Relaxed structures: W5Mo

In W5Mo, a fraction x of the W atoms was replaced by Ta. Every composition used one cell of 6 atoms with 5 of these sites, and the atoms and the lattice relaxed.

W5Mo (Cmmm), relaxed in r2SCAN (our DFT code):
{"group": "Cmmm", "cell": {"a": 3.17, "b": 13.431, "c": 4.471}, "sites": [["Mo", "2c", 0, 0.5, 0.5], ["W", "2a", 0, 0, 0], ["W", "4i", 0, 0.3334, 0], ["W", "4j", 0, 0.1666, 0.5]]}

W5Mo (Cmmm), relaxed in PBEsol (our DFT code):
{"group": "Cmmm", "cell": {"a": 3.152, "b": 13.373, "c": 4.45}, "sites": [["Mo", "2c", 0, 0.5, 0.5], ["W", "2a", 0, 0, 0], ["W", "4i", 0, 0.3335, 0], ["W", "4j", 0, 0.1665, 0.5]]}

W5Mo (Cmmm), relaxed in AM05 (VASP):
{"group": "Cmmm", "cell": {"a": 3.136, "b": 13.309, "c": 4.429}, "sites": [["Mo", "2c", 0, 0.5, 0.5], ["W", "2a", 0, 0, 0], ["W", "4i", 0, 0.3335, 0], ["W", "4j", 0, 0.1667, 0.5]]}

W5Mo (Cmmm), relaxed in N12 (VASP):
{"group": "Cmmm", "cell": {"a": 3.158, "b": 13.395, "c": 4.457}, "sites": [["Mo", "2c", 0, 0.5, 0.5], ["W", "2a", 0, 0, 0], ["W", "4i", 0, 0.3335, 0], ["W", "4j", 0, 0.1665, 0.5]]}

W5Mo (Cmmm), relaxed in r2SCAN+SOC (our DFT code):
{"group": "Cmmm", "cell": {"a": 3.17, "b": 13.433, "c": 4.475}, "sites": [["Mo", "2c", 0, 0.5, 0.5], ["W", "2a", 0, 0, 0], ["W", "4i", 0, 0.3334, 0], ["W", "4j", 0, 0.1666, 0.5]]}

W5Mo (Cmmm), relaxed in HSE06 (our DFT code):
{"group": "Cmmm", "cell": {"a": 3.157, "b": 13.406, "c": 4.465}, "sites": [["Mo", "2c", 0, 0.5, 0.5], ["W", "2a", 0, 0, 0], ["W", "4i", 0, 0.3334, 0], ["W", "4j", 0, 0.1663, 0.5]]}

W5Mo (Cmmm), relaxed in HISS (our DFT code):
{"group": "Cmmm", "cell": {"a": 3.151, "b": 13.371, "c": 4.458}, "sites": [["Mo", "2c", 0, 0.5, 0.5], ["W", "2a", 0, 0, 0], ["W", "4i", 0, 0.3334, 0], ["W", "4j", 0, 0.1663, 0.5]]}

Ta2W3Mo (Amm2), relaxed in r2SCAN (our DFT code):
{"group": "Amm2", "cell": {"a": 4.531, "b": 3.201, "c": 13.61}, "sites": [["Mo", "2b", 0.5, 0, 0.4973], ["Ta", "2a", 0, 0, 0.3327], ["Ta", "2b", 0.5, 0, 0.1666], ["W", "2a", 0, 0, 0.0029], ["W", "2a", 0, 0, 0.6636], ["W", "2b", 0.5, 0, 0.837]]}

Ta2W3Mo (Amm2), relaxed in PBEsol (our DFT code):
{"group": "Amm2", "cell": {"a": 4.508, "b": 3.183, "c": 13.529}, "sites": [["Mo", "2b", 0.5, 0, 0.4976], ["Ta", "2a", 0, 0, 0.3329], ["Ta", "2b", 0.5, 0, 0.1664], ["W", "2a", 0, 0, 0.0026], ["W", "2a", 0, 0, 0.6639], ["W", "2b", 0.5, 0, 0.8367]]}

Ta2W3Mo (Amm2), relaxed in r2SCAN+SOC (our DFT code):
{"group": "Amm2", "cell": {"a": 4.536, "b": 3.201, "c": 13.597}, "sites": [["Mo", "2b", 0.5, 0, 0.4973], ["Ta", "2a", 0, 0, 0.3326], ["Ta", "2b", 0.5, 0, 0.1665], ["W", "2a", 0, 0, 0.0029], ["W", "2a", 0, 0, 0.6637], ["W", "2b", 0.5, 0, 0.8369]]}

Ta3W2Mo (Cmmm), relaxed in r2SCAN (our DFT code):
{"group": "Cmmm", "cell": {"a": 3.219, "b": 13.702, "c": 4.561}, "sites": [["Mo", "2c", 0, 0.5, 0.5], ["Ta", "2a", 0, 0, 0], ["Ta", "4j", 0, 0.1624, 0.5], ["W", "4i", 0, 0.3291, 0]]}

Ta3W2Mo (Cmmm), relaxed in PBEsol (our DFT code):
{"group": "Cmmm", "cell": {"a": 3.199, "b": 13.636, "c": 4.529}, "sites": [["Mo", "2c", 0, 0.5, 0.5], ["Ta", "2a", 0, 0, 0], ["Ta", "4j", 0, 0.1628, 0.5], ["W", "4i", 0, 0.3297, 0]]}

Ta3W2Mo (Cmmm), relaxed in AM05 (VASP):
{"group": "Cmmm", "cell": {"a": 3.191, "b": 13.591, "c": 4.523}, "sites": [["Mo", "2c", 0, 0.5, 0.5], ["Ta", "2a", 0, 0, 0], ["Ta", "4j", 0, 0.1628, 0.5], ["W", "4i", 0, 0.3293, 0]]}

Ta3W2Mo (Cmmm), relaxed in N12 (VASP):
{"group": "Cmmm", "cell": {"a": 3.204, "b": 13.662, "c": 4.53}, "sites": [["Mo", "2c", 0, 0.5, 0.5], ["Ta", "2a", 0, 0, 0], ["Ta", "4j", 0, 0.1624, 0.5], ["W", "4i", 0, 0.3292, 0]]}

Ta3W2Mo (Cmmm), relaxed in r2SCAN+SOC (our DFT code):
{"group": "Cmmm", "cell": {"a": 3.22, "b": 13.704, "c": 4.56}, "sites": [["Mo", "2c", 0, 0.5, 0.5], ["Ta", "2a", 0, 0, 0], ["Ta", "4j", 0, 0.1623, 0.5], ["W", "4i", 0, 0.3291, 0]]}

Ta3W2Mo (Cmmm), relaxed in HSE06 (our DFT code):
{"group": "Cmmm", "cell": {"a": 3.21, "b": 13.662, "c": 4.57}, "sites": [["Mo", "2c", 0, 0.5, 0.5], ["Ta", "2a", 0, 0, 0], ["Ta", "4j", 0, 0.1616, 0.5], ["W", "4i", 0, 0.3286, 0]]}

Ta3W2Mo (Cmmm), relaxed in HISS (our DFT code):
{"group": "Cmmm", "cell": {"a": 3.216, "b": 13.599, "c": 4.574}, "sites": [["Mo", "2c", 0, 0.5, 0.5], ["Ta", "2a", 0, 0, 0], ["Ta", "4j", 0, 0.1611, 0.5], ["W", "4i", 0, 0.3279, 0]]}

Ta4WMo (Amm2), relaxed in PBEsol (our DFT code):
{"group": "Amm2", "cell": {"a": 4.599, "b": 3.223, "c": 13.62}, "sites": [["Mo", "2b", 0.5, 0, 0.4996], ["Ta", "2a", 0, 0, 0.0029], ["Ta", "2a", 0, 0, 0.3282], ["Ta", "2b", 0.5, 0, 0.1631], ["Ta", "2b", 0.5, 0, 0.8389], ["W", "2a", 0, 0, 0.6673]]}

Ta4WMo (Amm2), relaxed in r2SCAN+SOC (our DFT code):
{"group": "Amm2", "cell": {"a": 4.638, "b": 3.245, "c": 13.689}, "sites": [["Mo", "2b", 0.5, 0, 0.5006], ["Ta", "2a", 0, 0, 0.6728], ["Ta", "2a", 0, 0, 0.997], ["Ta", "2b", 0.5, 0, 0.1602], ["Ta", "2b", 0.5, 0, 0.837], ["W", "2a", 0, 0, 0.3325]]}

Ta5Mo (Cmmm), relaxed in AM05 (VASP):
{"group": "Cmmm", "cell": {"a": 3.233, "b": 13.765, "c": 4.621}, "sites": [["Mo", "2c", 0, 0.5, 0.5], ["Ta", "2a", 0, 0, 0], ["Ta", "4i", 0, 0.3323, 0], ["Ta", "4j", 0, 0.1622, 0.5]]}

Ta5Mo (Cmmm), relaxed in N12 (VASP):
{"group": "Cmmm", "cell": {"a": 3.246, "b": 13.69, "c": 4.655}, "sites": [["Mo", "2c", 0, 0.5, 0.5], ["Ta", "2a", 0, 0, 0], ["Ta", "4i", 0, 0.3319, 0], ["Ta", "4j", 0, 0.1623, 0.5]]}

Ta5Mo (Cmmm), relaxed in r2SCAN+SOC (our DFT code):
{"group": "Cmmm", "cell": {"a": 3.256, "b": 13.888, "c": 4.658}, "sites": [["Mo", "2c", 0, 0.5, 0.5], ["Ta", "2a", 0, 0, 0], ["Ta", "4i", 0, 0.332, 0], ["Ta", "4j", 0, 0.1619, 0.5]]}

Ta5Mo (Cmmm), relaxed in HSE06 (our DFT code):
{"group": "Cmmm", "cell": {"a": 3.254, "b": 13.849, "c": 4.68}, "sites": [["Mo", "2c", 0, 0.5, 0.5], ["Ta", "2a", 0, 0, 0], ["Ta", "4i", 0, 0.3316, 0], ["Ta", "4j", 0, 0.1606, 0.5]]}
